Relaxed structures from a DFT study of interstitial Ru in SrTiO3 (Pm-3m)

They can include metastable forms and reference structures, such as a clean host or a free molecule. Learned potentials proposed many of the starting structures, and made any amorphous part.

A periodic cell (O78RuSr26Ti26), relaxed in r2SCAN:
131
Lattice="11.72 3.9067 0 0 11.72 -3.9067 3.9067 0 11.72" pbc="T T T"
Ti 1.951 9.763 -1.954
O 3.93 9.785 -1.966
Ti 9.77 9.756 -1.955
O 11.696 13.687 -1.982
O 1.955 7.809 -1.898
O 5.838 7.809 -1.938
Ti 5.887 9.74 -1.907
O 7.836 9.721 -1.901
O 5.947 11.715 -1.904
O 9.753 11.712 -1.939
Ti 9.738 13.646 -1.915
O 7.815 13.668 -1.856
O 1.953 11.719 -1.818
O 1.948 2.092 0.001
Sr 3.92 3.902 0.002
Sr 7.733 3.913 0.003
Sr 11.112 3.905 0
O 1.934 5.814 0.003
O 5.887 5.843 -0.003
O 9.661 5.897 0
Sr 3.899 7.809 0.006
Sr 7.814 7.804 0.014
Sr 11.702 7.8 -0.002
O 1.94 9.743 0.005
O 5.864 9.755 0.01
O 9.799 9.762 0.009
Sr 3.929 11.717 -0.002
Sr 7.807 11.711 0.02
Sr 11.73 11.708 0.003
O 9.805 13.651 0.016
O 3.93 1.94 1.927
Ti 1.951 1.95 1.949
Ti 1.955 5.843 1.946
O 3.906 5.844 1.922
O 11.694 5.842 1.938
O 1.965 7.805 1.945
O 5.831 7.814 1.943
Ti 1.956 9.758 1.929
O 3.909 9.786 1.939
Ti 9.769 9.773 1.948
Ti 5.882 1.986 2.006
O 1.949 3.905 2.004
O 5.881 3.91 1.955
O 9.679 3.912 2.006
Ti 5.851 5.882 1.968
O 7.791 5.907 2.005
Ti 9.735 5.895 1.99
O 9.774 7.821 1.958
Ti 5.859 9.775 1.978
O 7.816 9.756 1.951
O 11.724 9.772 1.977
O 5.876 11.721 1.958
O 9.76 11.719 1.975
Ti 9.769 13.676 1.956
O 11.722 13.665 1.981
O 1.958 1.979 3.914
O 5.826 1.971 3.922
Sr 3.909 3.91 3.911
Sr 7.805 3.923 3.922
Sr 11.701 3.907 3.896
O 5.818 5.849 3.905
O 1.997 5.872 3.91
O 9.772 5.88 3.914
Sr 3.906 7.81 3.902
Sr 7.801 7.825 3.921
Sr 11.736 7.802 3.895
O 5.857 9.741 3.9
O 9.763 9.747 3.902
Sr 3.886 11.721 3.91
Sr 7.833 11.72 3.921
Sr 11.731 11.704 3.894
O 9.729 13.697 3.894
O 13.709 13.654 3.892
O 5.862 11.72 5.726
O 7.814 1.964 5.835
O 9.776 3.909 5.841
O 7.811 5.856 5.838
Ti 13.681 5.85 5.835
O 5.867 7.815 5.811
Ti 9.8 9.732 5.827
O 11.744 9.719 5.811
Ti 13.687 9.743 5.847
O 9.857 11.715 5.809
Ti 13.65 13.638 5.81
Ti 9.792 13.7 5.825
O 11.72 13.68 5.764
O 3.908 1.934 5.875
Ti 5.862 1.961 5.887
O 5.849 3.915 5.868
O 13.662 3.906 5.858
O 3.909 5.878 5.893
Ti 5.861 5.877 5.867
Ti 9.767 5.855 5.87
O 11.72 5.872 5.864
O 9.762 7.806 5.857
O 13.706 7.813 5.871
O 3.885 9.778 5.887
Ti 5.862 9.768 5.865
O 7.841 9.783 5.877
O 13.654 11.716 5.86
O 5.873 1.978 7.81
Sr 3.917 3.911 7.81
Sr 7.801 3.919 7.813
Sr 11.729 3.917 7.796
O 5.88 5.905 7.812
O 9.734 5.864 7.807
O 13.674 5.872 7.804
Sr 3.893 7.817 7.814
Sr 7.832 7.826 7.818
Sr 11.722 7.821 7.801
O 5.867 9.629 7.814
O 9.874 9.729 7.815
O 13.648 9.782 7.818
Ru 5.863 11.72 7.814
Sr 8.422 11.719 7.815
Sr 11.801 11.712 7.812
O 13.554 13.642 7.816
O 9.886 13.704 7.812
O 5.859 3.911 9.713
O 13.589 3.912 9.718
O 11.698 5.905 9.714
Ti 13.646 5.884 9.722
O 3.885 1.935 9.783
O 7.838 1.938 9.797
Ti 5.858 1.957 9.771
O 9.779 3.914 9.755
O 3.908 5.867 9.751
Ti 5.859 5.861 9.768
O 7.812 5.854 9.786
Ti 9.761 5.867 9.771
O 13.697 7.817 9.753

A periodic cell (O78RuSr26Ti26, charge +1, atomic moments summing to 1 μB), relaxed in r2SCAN:
131
Lattice="11.72 3.9067 0 0 11.72 -3.9067 3.9067 0 11.72" pbc="T T T"
O 5.817 7.805 -1.955
Ti 9.772 9.746 -1.962
O 9.743 11.709 -1.958
O 11.704 13.677 -2.035
O 0.007 5.88 -1.936
O 1.973 7.806 -1.865
Ti 1.952 9.724 -1.944
Ti 5.894 9.732 -1.912
O 7.836 9.699 -1.937
O 3.92 9.8 -1.937
O 1.944 11.717 -1.889
O 5.955 11.708 -1.895
Ti 9.737 13.637 -1.916
O 7.817 13.676 -1.799
O 1.919 2.105 -0.004
Sr 3.928 3.898 0.001
Sr 7.723 3.921 0
Sr 11.074 3.887 -0.011
O 1.97 5.776 -0.001
O 5.853 5.862 -0.002
O 9.688 5.891 -0.004
Sr 3.912 7.803 0.01
Sr 7.815 7.798 0.013
Sr 11.683 7.8 -0.003
O 5.898 9.727 0.008
O 1.892 9.777 0.003
O 9.762 9.772 0.008
Sr 3.929 11.716 -0.013
Sr 7.814 11.7 0.014
Sr 11.718 11.701 0.003
O 9.868 13.633 0.013
O 3.928 1.92 1.876
O 5.869 3.904 1.933
Ti 1.95 5.861 1.94
O 1.956 7.802 1.909
O 9.767 7.816 1.948
Ti 1.952 9.763 1.934
O 3.908 9.77 1.891
Ti 9.763 9.767 1.942
O 11.725 9.757 1.941
O 5.865 11.717 1.924
O 7.814 13.671 1.869
Ti 9.769 13.67 1.95
Ti 1.956 1.993 1.954
Ti 5.89 1.988 2.002
O 1.964 3.903 2.032
O 9.694 3.908 2.01
O 11.709 5.846 1.958
O 3.907 5.852 1.954
Ti 5.85 5.878 1.97
O 7.794 5.889 1.969
Ti 9.733 5.891 1.987
O 5.842 7.81 1.98
Ti 5.855 9.769 1.968
O 7.813 9.759 1.987
O 9.768 11.714 1.987
O 11.725 13.67 2.036
O 13.674 15.623 1.976
O 2.002 1.943 3.909
O 5.774 1.994 3.919
Sr 3.912 3.914 3.911
Sr 7.813 3.922 3.92
Sr 11.7 3.905 3.889
O 5.856 5.814 3.906
O 1.961 5.895 3.904
O 9.746 5.889 3.909
Sr 3.903 7.796 3.896
Sr 7.808 7.811 3.912
Sr 11.727 7.806 3.898
O 9.793 9.73 3.902
O 5.817 9.783 3.905
Sr 3.889 11.715 3.913
Sr 7.834 11.713 3.921
Sr 11.722 11.697 3.889
O 13.766 13.629 3.894
O 9.673 13.711 3.892
O 11.724 13.664 5.707
O 9.77 3.906 5.825
Ti 13.685 5.845 5.836
O 11.725 5.861 5.826
O 5.855 7.814 5.777
O 13.697 7.81 5.838
Ti 9.799 9.726 5.818
O 11.744 9.731 5.843
Ti 13.686 9.736 5.838
O 5.877 11.719 5.813
O 9.845 11.713 5.798
Ti 13.645 13.627 5.802
Ti 9.795 13.699 5.813
O 3.911 1.942 5.921
Ti 5.866 1.943 5.871
O 5.863 3.911 5.906
Ti 5.863 5.848 5.868
O 3.912 5.863 5.855
O 7.812 5.864 5.868
Ti 9.772 5.85 5.867
O 9.771 7.804 5.863
Ti 5.856 9.72 5.853
O 3.892 9.796 5.938
O 7.831 9.775 5.854
O 13.671 11.716 5.877
O 5.928 1.929 7.811
Sr 3.902 3.908 7.798
Sr 7.815 3.918 7.803
Sr 11.723 3.917 7.793
O 9.773 5.846 7.803
O 5.848 5.94 7.81
O 13.642 5.892 7.803
Sr 3.886 7.813 7.807
Sr 7.848 7.818 7.81
Sr 11.718 7.817 7.794
O 5.902 9.613 7.815
O 9.85 9.729 7.815
O 13.685 9.76 7.814
Ru 5.861 11.719 7.821
Sr 8.463 11.729 7.814
Sr 11.812 11.695 7.804
O 9.938 13.681 7.811
O 13.508 13.656 7.816
O 3.901 1.915 9.749
O 5.846 3.909 9.673
O 13.583 3.912 9.705
O 7.811 5.833 9.748
O 11.702 5.922 9.748
Ti 13.638 5.882 9.716
O 7.837 1.945 9.847
Ti 5.859 1.995 9.75
O 9.798 3.911 9.773
Ti 5.858 5.86 9.765
Ti 9.757 5.867 9.769
O 13.721 7.814 9.766

A periodic cell (O78RuSr26Ti26, charge +3, atomic moments summing to 2.8 μB), relaxed in r2SCAN:
131
Lattice="11.72 3.9067 0 0 11.72 -3.9067 3.9067 0 11.72" pbc="T T T"
O 1.972 7.816 -1.954
Ti 9.776 9.751 -1.956
O 1.942 11.72 -1.977
O 9.75 11.712 -1.952
O 11.719 13.675 -2.026
O 0.012 5.879 -1.934
O 5.821 7.811 -1.936
Ti 5.899 9.733 -1.933
O 7.835 9.706 -1.945
O 3.91 9.796 -1.921
O 5.953 11.713 -1.901
Ti 9.744 13.637 -1.902
Ti 1.955 9.666 -1.838
O 7.819 13.681 -1.814
O 1.908 1.93 -0.004
Sr 3.934 3.913 0.006
Sr 7.713 3.927 0.004
Sr 11.04 3.889 -0.002
O 1.979 5.85 -0.011
O 5.851 5.853 0.004
O 9.709 5.903 -0.005
Sr 3.936 7.785 0.026
Sr 7.823 7.799 0.011
Sr 11.687 7.809 0.008
O 5.905 9.747 0.009
O 1.896 9.784 -0.002
O 9.76 9.761 0.005
Sr 3.935 11.719 -0.01
Sr 7.824 11.701 0.002
Sr 11.689 11.691 0.031
O 9.856 13.645 0.012
O 3.921 1.928 1.883
O 1.97 3.905 1.94
Ti 1.947 5.911 1.943
O 1.955 7.816 1.923
O 3.908 9.767 1.891
Ti 5.856 9.763 1.912
Ti 9.76 9.77 1.943
O 11.729 9.753 1.932
O 5.86 11.718 1.948
O 7.813 13.67 1.883
Ti 5.897 1.995 1.984
O 5.87 3.911 1.965
O 9.702 3.912 2.006
O 3.909 5.859 1.963
Ti 5.856 5.88 1.968
O 7.8 5.89 1.966
Ti 9.74 5.897 2.001
O 11.724 5.86 1.975
O 5.848 7.819 1.974
O 9.765 7.818 1.958
Ti 1.952 9.789 1.993
O 7.811 9.766 1.994
O 1.961 11.721 1.957
O 9.775 11.716 1.975
Ti 9.769 13.675 1.952
O 11.729 13.677 2.022
Ti 1.963 2.069 2.062
O 2.013 1.938 3.903
O 5.782 1.976 3.919
Sr 3.931 3.943 3.924
Sr 7.83 3.923 3.912
Sr 11.688 3.914 3.91
O 1.956 5.863 3.89
O 5.866 5.856 3.921
O 9.742 5.884 3.912
Sr 3.889 7.776 3.886
Sr 7.83 7.791 3.892
Sr 11.707 7.835 3.92
O 9.8 9.744 3.9
O 5.811 9.78 3.908
Sr 3.884 11.718 3.914
Sr 7.85 11.712 3.902
Sr 11.71 11.704 3.901
O 9.689 13.703 3.893
O 13.764 13.651 3.893
Ti 5.855 9.648 5.75
O 11.727 13.669 5.721
Ti 5.864 1.926 5.818
O 9.767 3.91 5.838
O 3.914 5.861 5.848
O 11.73 5.861 5.818
O 13.696 7.807 5.836
Ti 9.796 9.73 5.809
O 11.743 9.737 5.846
Ti 13.683 9.745 5.843
O 7.823 9.768 5.837
O 9.844 11.717 5.805
O 13.677 11.717 5.846
Ti 13.641 13.633 5.826
Ti 9.791 13.711 5.804
O 3.913 1.95 5.921
O 5.866 3.902 5.89
Ti 5.869 5.804 5.869
O 7.813 5.871 5.879
Ti 9.776 5.857 5.87
Ti 13.682 5.861 5.897
O 5.855 7.813 5.87
O 9.777 7.809 5.855
O 3.906 9.793 5.93
O 5.885 11.72 5.881
O 5.929 1.935 7.813
Sr 3.881 3.934 7.786
Sr 7.846 3.936 7.781
Sr 11.716 3.927 7.809
O 5.844 5.871 7.822
O 9.781 5.866 7.807
O 13.638 5.882 7.802
Sr 3.883 7.806 7.805
Sr 7.851 7.817 7.804
Sr 11.714 7.828 7.8
O 9.835 9.726 7.817
O 5.92 9.788 7.815
O 13.692 9.774 7.807
Ru 5.866 11.719 7.812
Sr 8.503 11.741 7.812
Sr 11.826 11.7 7.804
O 13.527 13.648 7.81
O 9.925 13.701 7.816
Ti 5.858 2.054 9.649
O 3.916 1.926 9.732
O 13.594 3.917 9.711
O 7.811 5.842 9.746
Ti 13.634 5.895 9.742
O 13.724 7.816 9.748
O 7.829 1.952 9.838
O 5.854 3.904 9.766
O 9.795 3.917 9.762
Ti 5.86 5.861 9.767
Ti 9.756 5.874 9.768
O 11.708 5.922 9.756

A periodic cell (O36RuSr12Ti12, charge +4, atomic moments summing to 1.9 μB), relaxed in r2SCAN:
61
Lattice="3.9067 7.8133 3.9067 3.9067 3.9067 -7.8133 -3.9067 7.8133 -3.9067" pbc="T T T"
Ti 1.969 9.783 -9.735
O 1.961 15.652 -9.661
O -0.017 9.752 -9.612
O 1.876 7.676 -9.37
O 1.749 13.587 -7.875
Ru 2.821 6.752 -7.799
O 2.068 9.93 -7.811
Sr 0.034 11.67 -7.774
Sr 3.884 15.63 -7.824
O 3.767 5.8 -6.254
O 2.026 7.718 -6.305
O 3.838 13.59 -6.142
O 0.017 9.673 -5.96
Ti 5.658 13.553 -6.038
Ti 2.014 9.799 -5.932
Ti 1.912 13.66 -5.885
O 1.986 15.595 -5.918
Ti -1.845 9.778 -5.782
O 3.953 9.789 -5.826
O 1.912 11.686 -5.775
O 0.032 13.706 -5.831
Ti 1.818 5.655 -5.666
O -2.011 7.797 -5.694
Ti 5.966 9.828 -5.706
O 1.886 3.85 -5.569
O -0.025 5.9 -5.603
O 1.908 9.599 -3.954
O 2.13 6.059 -3.917
Sr -0.017 7.834 -3.857
Sr 3.98 7.847 -3.934
O -1.763 9.923 -3.885
Sr 3.785 11.566 -3.907
Sr 0.114 11.747 -3.886
O 5.355 13.33 -3.861
O 2.032 13.714 -3.884
Sr 3.746 15.625 -3.872
Sr -0.03 3.856 -3.772
O 5.923 9.881 -3.84
O -1.953 7.795 -2.065
O 1.979 11.684 -2.051
O 2.013 3.925 -2.035
O 0.053 5.831 -1.979
Ti 2.051 5.969 -1.995
O 3.902 9.701 -2.035
Ti -1.882 9.789 -1.955
Ti 2 9.765 -2.021
O 1.925 7.834 -1.876
O 0.039 13.629 -1.886
Ti 1.962 13.652 -1.92
Ti 5.854 9.697 -1.846
O -0.003 9.767 -1.83
O -0.113 2.04 -1.459
Sr -0.028 7.812 -0.096
Sr 0.664 4.419 0.015
O 2.167 5.96 0.014
Sr 3.928 7.768 0.022
O 2.1 9.861 0.017
O 5.672 9.63 0.092
O 1.887 13.439 0.101
Sr 0.08 15.481 0.063
O 2.025 7.82 1.893

A periodic cell (O36RuSr12Ti12, charge +4, net moment 2 μB), relaxed in HSE06:
61
Lattice="3.9067 7.8133 3.9067 3.9067 3.9067 -7.8133 -3.9067 7.8133 -3.9067" pbc="T T T"
O 0.014 9.846 -9.774
Sr 0.817 7.905 -7.854
Sr 3.892 3.908 -7.783
O 2.046 9.895 -7.778
Sr 0.066 11.625 -7.767
Sr 3.916 11.682 -7.791
O 2.059 13.678 -7.764
O 2.087 5.818 -7.741
Sr 3.92 15.574 -7.648
Ti 1.99 13.56 -5.921
Ti 2.196 5.857 -5.826
O 2.124 7.802 -5.811
O 5.702 7.786 -5.804
O 0.02 9.685 -5.764
Ti 5.822 9.728 -5.847
O 3.914 9.869 -5.797
O 1.87 11.726 -5.771
O 5.928 11.683 -5.789
O 3.927 5.692 -5.673
Ti 2.007 9.786 -5.75
Ti -1.947 9.854 -5.72
O 3.872 13.601 -5.717
O 2.046 15.56 -5.583
O 1.68 5.875 -3.972
O -1.776 5.862 -3.903
Sr 0.024 7.842 -3.943
Sr 3.935 7.847 -3.871
O -2.021 9.831 -3.872
O 2.021 9.778 -3.856
Sr -0.04 11.714 -3.899
Sr 3.96 11.778 -3.896
O 1.471 13.667 -3.929
Sr -0.013 3.838 -3.816
O 5.786 9.687 -3.785
O 2.073 17.318 -3.805
Ru 2.187 15.397 -3.639
O 3.406 14.216 -2.593
O 3.818 5.913 -2.172
Ti 1.965 5.868 -2.089
O -0.011 2.039 -2.002
O 1.995 3.882 -2.023
O -1.831 7.841 -1.987
O 1.826 7.808 -1.967
Ti 5.902 9.838 -1.985
O 0.001 9.917 -1.995
O 0.012 5.796 -1.872
Ti -1.831 5.967 -1.941
Ti 2.017 9.741 -1.949
Ti -1.822 9.808 -1.91
O 2.137 11.723 -1.913
O 5.712 11.702 -1.86
O 3.893 9.632 -1.806
Ti 1.792 13.498 -1.767
O 1.644 15.667 -1.831
O -0.052 13.486 -1.725
Sr 0.132 3.981 -0.001
Sr 3.405 7.77 -0.043
O 1.838 9.718 0.035
O 1.98 5.794 0.053
Ti 2.026 9.752 1.947
O 1.983 11.713 1.879

A periodic cell (O36RuSr12Ti12, charge +3, net moment 3 μB), relaxed in HSE06:
61
Lattice="3.9067 7.8133 3.9067 3.9067 3.9067 -7.8133 -3.9067 7.8133 -3.9067" pbc="T T T"
Ti 1.933 9.652 -9.656
Ti 1.948 13.769 -9.673
Sr -0.038 11.742 -7.873
Sr 3.859 7.744 -7.803
Sr -0.01 7.778 -7.768
O -1.906 9.743 -7.805
O 1.886 9.78 -7.835
O 1.978 13.673 -7.829
Sr 3.878 15.668 -7.802
O 3.91 9.727 -5.993
Ti -2.002 9.868 -5.988
O 3.917 5.841 -5.861
Ti 1.926 5.852 -5.873
O 1.996 7.809 -5.895
Ti 1.936 9.813 -5.869
O 2.012 11.721 -5.875
O 5.75 11.722 -5.928
O 0.014 13.599 -5.89
Ti 1.922 13.665 -5.868
Ti 5.786 13.673 -5.905
O 1.876 15.616 -5.857
O 3.873 17.558 -5.916
O -1.958 7.812 -5.829
O 0.021 9.776 -5.816
O 3.874 13.741 -5.842
Sr 0.002 3.964 -3.936
O 1.983 5.834 -3.9
O -1.931 5.892 -3.904
Ru -1.965 7.809 -3.912
Sr 0.662 7.847 -3.888
Sr 3.959 7.82 -3.906
O -1.993 9.725 -3.922
O 5.706 9.726 -3.91
O 2.083 9.796 -3.913
Sr -0.017 11.663 -3.936
Sr 3.816 11.702 -3.924
Sr 7.124 11.676 -3.942
O 1.907 13.663 -3.903
O 5.809 13.69 -3.925
Ti 1.904 13.567 -2.061
O 1.937 3.884 -1.951
O -1.962 7.805 -1.995
O 0.007 9.736 -2.016
Ti 5.819 9.706 -1.962
O -1.946 11.701 -1.976
O 3.883 13.685 -1.96
Ti 1.961 5.845 -1.929
O 0.012 5.862 -1.913
O 2.039 7.802 -1.901
Ti 1.974 9.773 -1.89
O 1.927 11.73 -1.942
O 5.799 11.714 -1.929
O -0.022 13.696 -1.901
O 3.882 9.795 -1.833
O 2.023 5.813 -0.013
Sr -0.007 7.811 -0.033
Sr 3.87 7.802 0.01
O 1.862 9.804 0.001
Ti 1.88 5.84 1.867
O 3.882 9.754 1.897
O 1.953 11.732 1.939

A periodic cell (O36RuSr12Ti12, charge +2, net moment 2 μB), relaxed in HSE06:
61
Lattice="3.9067 7.8133 3.9067 3.9067 3.9067 -7.8133 -3.9067 7.8133 -3.9067" pbc="T T T"
Ti 1.956 13.682 -9.759
Ti 1.92 9.688 -9.714
O 1.946 11.711 -9.664
O 1.952 15.62 -9.742
Sr -0.043 11.729 -7.864
Sr 3.846 7.751 -7.825
O -1.89 9.748 -7.801
O 1.872 9.735 -7.827
O 1.976 13.72 -7.813
Sr 3.87 15.65 -7.828
O 3.904 9.736 -6.005
Ti 1.937 5.844 -5.879
O 3.915 5.814 -5.882
O -0.018 5.882 -5.862
O 2.016 7.798 -5.893
Ti -1.992 9.825 -5.945
Ti 1.946 9.803 -5.908
O 2 11.716 -5.882
O 5.747 11.731 -5.936
O 0.014 13.606 -5.883
Ti 1.927 13.668 -5.909
Ti 5.786 13.67 -5.917
O 3.87 17.567 -5.935
O -1.968 7.823 -5.829
O 0.023 9.76 -5.795
O 3.868 13.741 -5.83
O 1.876 15.628 -5.835
Sr 7.122 11.647 -3.965
Sr 0.003 3.961 -3.924
O 1.999 5.838 -3.911
O -1.919 5.888 -3.89
Sr 0.666 7.835 -3.906
Sr 3.973 7.792 -3.926
O 5.679 9.732 -3.899
O 2.095 9.792 -3.906
O -2.005 9.862 -3.924
Sr 0.003 11.669 -3.935
Sr 3.805 11.713 -3.933
O 1.904 13.665 -3.885
O 5.811 13.68 -3.927
Sr 3.898 15.594 -3.877
Ru -1.972 7.871 -3.843
O -1.957 3.922 -1.961
O 1.944 3.892 -2
O 0 9.729 -2.038
Ti 1.915 13.614 -2.03
Ti 1.963 5.823 -1.93
O 0.017 5.865 -1.916
O 2.037 7.806 -1.903
Ti 5.812 9.709 -1.942
Ti 1.985 9.778 -1.912
O 1.923 11.736 -1.944
O 5.794 11.714 -1.933
O -0.034 13.702 -1.884
O 3.88 9.8 -1.808
O 2.024 5.792 -0.015
Sr 0.006 7.807 -0.04
Sr 3.868 7.785 0.015
O 1.843 9.81 -0.005
Ti 1.884 5.785 1.878
O 3.881 9.757 1.892

A periodic cell (O36RuSr12Ti12, charge +1, net moment 1 μB), relaxed in HSE06:
61
Lattice="3.9067 7.8133 3.9067 3.9067 3.9067 -7.8133 -3.9067 7.8133 -3.9067" pbc="T T T"
Ti 1.917 9.716 -9.781
O 1.954 7.819 -9.723
O 1.946 11.707 -9.678
O 1.955 15.623 -9.72
Sr -0.042 11.727 -7.85
Sr 3.842 7.769 -7.834
O -1.878 9.743 -7.805
O 1.857 9.76 -7.822
O 1.975 13.689 -7.812
Sr 3.856 15.641 -7.831
O 3.9 9.733 -6.017
Ti 1.932 5.849 -5.875
O 3.906 5.826 -5.881
O -0.016 5.882 -5.851
O 2 7.804 -5.904
Ti 5.791 9.697 -5.915
Ti -1.98 9.803 -5.879
Ti 1.949 9.798 -5.937
O 2.001 11.715 -5.866
O 5.755 11.728 -5.943
O 0.012 13.604 -5.885
Ti 1.93 13.665 -5.9
Ti 5.794 13.688 -5.918
O 1.879 15.625 -5.852
O 3.868 17.565 -5.943
O 0.02 9.768 -5.783
O 3.871 13.738 -5.832
Sr 7.16 11.659 -3.951
Sr 0.011 3.943 -3.91
O 2 5.854 -3.912
Ru -1.972 7.84 -3.875
Sr 0.625 7.847 -3.898
Sr 3.974 7.789 -3.925
O 5.672 9.748 -3.906
O 2.11 9.774 -3.9
O -1.997 9.931 -3.925
Sr 0.019 11.687 -3.924
Sr 3.804 11.721 -3.929
O 1.907 13.668 -3.89
O 5.801 13.67 -3.915
Sr 3.898 15.6 -3.895
O 1.934 3.898 -2.031
O 0.01 9.734 -2.032
Ti -1.965 9.765 -1.985
O 1.927 11.724 -1.992
Ti 1.922 13.635 -1.987
O 1.939 15.631 -1.979
Ti 1.964 5.82 -1.925
O 0.013 5.87 -1.919
O 2.03 7.805 -1.887
Ti 5.81 9.715 -1.91
Ti 1.982 9.793 -1.93
O 5.799 11.716 -1.918
O -0.035 13.699 -1.884
O 3.887 9.797 -1.794
O 2.026 5.779 -0.014
Sr 0.001 7.816 -0.04
Sr 3.875 7.785 0.017
O 1.849 9.833 0.001
O 1.975 13.558 0.007
O 3.88 9.751 1.902

A periodic cell (O36RuSr12Ti12), relaxed in HSE06:
61
Lattice="3.9067 7.8133 3.9067 3.9067 3.9067 -7.8133 -3.9067 7.8133 -3.9067" pbc="T T T"
O 1.946 7.821 -9.735
O 1.975 11.718 -9.639
Sr 0.018 7.808 -7.808
Sr 3.875 7.786 -7.831
O 1.934 9.741 -7.827
O -1.932 9.794 -7.809
Sr -0.016 11.727 -7.825
O 1.925 13.722 -7.816
Sr 3.87 15.647 -7.824
O 3.902 5.815 -5.921
Ti 1.953 5.861 -5.863
O 2.027 7.809 -5.888
Ti 1.977 9.796 -5.929
O 3.91 9.76 -5.948
O 1.991 11.717 -5.905
O 5.787 11.726 -5.927
Ti 1.953 13.674 -5.864
O 3.887 13.718 -5.903
O 3.881 17.592 -5.885
O 0.009 5.908 -5.807
O 5.845 7.81 -5.834
Ti -1.948 9.751 -5.839
O 0.029 9.758 -5.844
O 0.023 13.631 -5.826
O 1.92 15.631 -5.824
Sr 0.029 3.934 -3.896
O 2.048 5.857 -3.908
Ru -1.95 7.818 -3.913
Sr 0.594 7.836 -3.886
Sr 3.983 7.813 -3.899
O 5.753 9.737 -3.908
O 2.061 9.799 -3.915
O -1.939 9.903 -3.913
Sr 0.038 11.702 -3.903
Sr 3.831 11.721 -3.919
Sr 7.219 11.699 -3.933
O 1.985 13.626 -3.911
O 5.768 13.679 -3.915
O 1.935 15.63 -2.093
O 1.963 3.903 -1.996
Ti -1.961 5.875 -1.979
O 0.029 5.86 -1.968
Ti -1.959 9.747 -1.97
O 0.028 9.769 -1.969
O 1.971 11.726 -1.985
Ti 1.981 5.81 -1.92
O 2.028 7.812 -1.895
Ti 5.835 9.739 -1.89
Ti 1.984 9.814 -1.924
O 3.907 9.776 -1.875
O 5.788 11.727 -1.931
O -0.024 13.675 -1.945
Ti 1.957 13.692 -1.945
O 1.971 5.799 -0.009
Sr 0.028 7.826 -0.026
Sr 3.877 7.8 0.017
O 1.938 9.829 0.001
O 1.943 13.545 -0.001
Ti 1.922 5.811 1.919
Ti 1.925 9.814 1.914
O 3.881 9.77 1.959

A periodic cell (O36RuSr12Ti12, charge +4, net moment 4 μB), relaxed in HSE06:
61
Lattice="3.9067 7.8133 3.9067 3.9067 3.9067 -7.8133 -3.9067 7.8133 -3.9067" pbc="T T T"
O -0.023 9.769 -9.746
O 2.05 5.842 -7.773
Sr 0.688 7.815 -7.755
O 2.01 9.793 -7.789
Sr 0.052 11.671 -7.802
Sr 3.871 11.675 -7.796
O 1.979 13.668 -7.777
Sr 3.971 15.595 -7.73
Ti 1.997 13.537 -5.95
O 3.896 5.771 -5.768
Ti 2.088 5.851 -5.795
O 2.046 7.801 -5.786
O 5.776 7.793 -5.818
O -0.039 9.698 -5.832
O 3.867 9.799 -5.784
O 1.896 11.72 -5.805
O 5.793 11.711 -5.815
O 1.912 15.626 -5.768
Ti 2.061 9.758 -5.743
Ti -1.874 9.884 -5.702
O 3.836 13.701 -5.735
O 1.912 5.83 -3.884
O -1.95 5.87 -3.888
Sr -3.869 7.837 -3.916
Sr 0.064 7.808 -3.87
Sr 3.936 7.805 -3.865
O 5.816 9.746 -3.861
O -2.012 9.759 -3.881
O 1.933 9.78 -3.87
Sr 3.975 11.767 -3.907
O 1.828 13.74 -3.873
Ru 1.972 15.621 -3.88
O 1.972 17.509 -3.881
Sr 0.024 3.86 -3.835
Sr 0.039 11.762 -3.848
Ti 5.915 9.895 -2.06
O -1.924 3.895 -1.95
O -0.007 5.821 -1.958
Ti 1.978 5.861 -2.003
O 1.847 7.807 -1.956
O -0.044 9.823 -1.975
O 3.861 13.724 -1.992
O 1.876 15.616 -1.99
O 1.957 3.887 -1.947
Ti -1.866 5.918 -1.9
O 3.861 5.894 -1.942
O -1.922 7.811 -1.934
O 3.861 9.718 -1.873
Ti -1.864 9.775 -1.921
Ti 1.998 9.771 -1.946
O 1.956 11.72 -1.937
O 5.801 11.707 -1.909
O -0.058 13.647 -1.906
Ti 2.044 13.545 -1.787
Sr 0.119 3.951 0.043
O 1.883 5.824 0.039
Sr 3.254 7.788 0.009
O 1.837 9.758 0.017
O 3.889 9.724 1.89
Ti 2.011 5.806 1.973
Ti 2.036 9.768 1.991

A periodic cell (O36RuSr12Ti12, charge +4, net moment 2 μB), relaxed in DD-RSH-CAM:
61
Lattice="3.9067 7.8133 3.9067 3.9067 3.9067 -7.8133 -3.9067 7.8133 -3.9067" pbc="T T T"
O 0.015 9.843 -9.77
Sr 3.891 3.909 -7.787
Sr 0.817 7.899 -7.843
O 2.049 9.883 -7.781
Sr 0.07 11.619 -7.767
Sr 3.913 11.677 -7.793
O 2.057 13.679 -7.766
O 2.076 5.816 -7.732
Sr 3.92 15.569 -7.642
Ti 1.981 13.559 -5.928
Ti 2.217 5.856 -5.822
O 2.119 7.798 -5.809
O 5.722 7.786 -5.807
O 0.022 9.693 -5.764
Ti 5.82 9.723 -5.838
O 3.916 9.856 -5.79
O 1.883 11.723 -5.778
O 5.924 11.686 -5.791
O 3.943 5.704 -5.686
Ti 2.009 9.79 -5.745
Ti -1.952 9.855 -5.722
O 3.871 13.601 -5.727
O 2.046 15.557 -5.586
O 1.707 5.872 -3.973
O -1.795 5.865 -3.905
Sr 0.032 7.844 -3.936
Sr 3.934 7.85 -3.867
O -2.006 9.827 -3.873
O 2.017 9.78 -3.856
Sr -0.042 11.716 -3.902
Sr 3.962 11.779 -3.898
O 1.473 13.676 -3.935
Sr -0.02 3.835 -3.809
O 5.791 9.69 -3.784
O 2.07 17.321 -3.803
Ru 2.181 15.397 -3.644
O 3.375 14.223 -2.598
O 3.82 5.899 -2.167
Ti 1.961 5.864 -2.089
O -0.013 2.044 -1.981
O 1.987 3.882 -2.016
O -1.832 7.836 -1.98
O 1.846 7.807 -1.968
Ti 5.899 9.839 -1.982
O 0.007 9.898 -1.988
O 0.013 5.805 -1.892
Ti -1.837 5.964 -1.944
Ti 2.011 9.745 -1.95
Ti -1.821 9.803 -1.914
O 2.115 11.726 -1.911
O 5.736 11.702 -1.859
O 3.896 9.651 -1.816
Ti 1.778 13.498 -1.765
O 1.637 15.673 -1.85
O -0.057 13.496 -1.733
Sr 0.137 3.987 -0.003
Sr 3.396 7.77 -0.044
O 1.855 9.718 0.039
O 1.972 5.801 0.057
Ti 2.022 9.749 1.95
O 1.98 11.711 1.889
